Magnetic moments of Li6NiB4O10 (P-1)

The starting structure is that of Li6CuB4O10 (P-1), with Cu replaced by Ni.

Method
VASP relaxed the atoms and the lattice in PBE+U, with PBE PAW potentials (Li_sv, B, O, Ni_pv), a 520 eV cutoff, Gaussian smearing of 0.05 eV, U = 6.2 eV on Ni d and 7×4×3 k-points along the computed cell's own vectors. r2SCAN was run once at that geometry, with no U, from the same starting spins. The spins are collinear and spin–orbit coupling is left out, so no moment has an orbital part. An atom's moment is the part within a sphere round it, so the atoms' moments needn't add up to the cell's. In a test, such moments on V to Ni lay typically 0.2 to 0.4 μB from measured ordered moments.

Computing times, on virtual CPUs of a shared server
Method | k-points | Work | Runs | Total CPU time
PBE+U (VASP) | 7×4×3 | 1 cell of 21 atoms, relaxed | 2 | 35 min
r2SCAN (VASP) | 7×4×3 | 1 cell of 21 atoms, fixed geometry | 1 | 42 min
A total includes any relaxation, mostly from another method's geometry, and further runs for band edges, spin states, other properties or references, whose cells and meshes can differ.

The PBE+U formation energy is against the pure elements, each relaxed by the same method but with no U on Ni. It includes the fitted corrections of Wang et al. (2021) that the Materials Project uses: −0.687 eV for each O and −2.541 eV for each Ni. In a test on known compounds, such values lay typically 0.05 eV per atom from measured enthalpies, and over 0.18 in one case of ten. It doesn't show whether the crystal is stable against other compounds.

Structure
The crystal is triclinic, P-1 (No. 2), with a = 3.273 Å, b = 6.690 Å, c = 9.309 Å, α = 100.7°, β = 90.0°, γ = 92.1°. These and the sites are of the conventional cell, and the computed one has 21 atoms.

Element | Site | Position | Spin moment in PBE+U (μB) | Spin moment in r2SCAN (μB)
Li | 2i | 0.4238, 0.2100, 0.5350 | 0.00 | 0.00
Li | 2i | 0.0345, 0.5190, 0.3505 | 0.00 | 0.00
Li | 2i | 0.4961, 0.3437, 0.1263 | 0.00 | 0.00
B | 2i | 0.4276, 0.2085, 0.7926 | 0.00 | 0.00
B | 2i | 0.8772, 0.1537, 0.3170 | 0.00 | 0.00
O | 2i | 0.5206, 0.8204, 0.0674 | 0.05 | 0.07
O | 2i | 0.9915, 0.2105, 0.1889 | 0.02 | 0.04
O | 2i | 0.3210, 0.0373, 0.6778 | 0.00 | 0.00
O | 2i | 0.5301, 0.6128, 0.2582 | 0.00 | 0.01
O | 2i | 0.0681, 0.7180, 0.5509 | 0.00 | 0.00
Ni | 1a | 0, 0, 0 | 1.80 | 1.70

Results
Property | Method and value
Net spin moment of the 21-atom cell | PBE+U gives 2.00 μB, r2SCAN gives 2.00 μB
Formation energy | PBE+U gives −2.553 eV/atom
Volume | PBE+U gives 9.53 Å³ per atom

In PBE+U the state given has parallel spins, and a gap at the computed k-points. Its spins started with sizes of 3 μB on Ni. The crystal was relaxed from a start with parallel spins. No other order was tried, so the true one is left open. The relaxation kept the symmetry of the atoms and their starting spins. Any distortions of under 0.02 Å were then averaged out.